Relaxed structures: InGaS2

Sheets with different numbers of (0001) layers were taken from layered InGaS2, stacked as in the bulk. Each sheet stands free in vacuum, and its atoms and in-plane lattice relaxed.

A sheet of InGaS2 (P63mc), 2 layers, relaxed in PBE+D3(BJ) (Quantum ESPRESSO):
8
Lattice="3.7197 0 0 -1.8598 3.2213 0 0 0 25.8685" pbc="T T F"
S 0 2.148 6.486
In 1.86 1.074 7.764
Ga 1.86 1.074 10.39
S 0 2.148 11.426
S 1.86 1.074 14.449
In 0 2.148 15.722
Ga 0 2.148 18.35
S 1.86 1.074 19.391
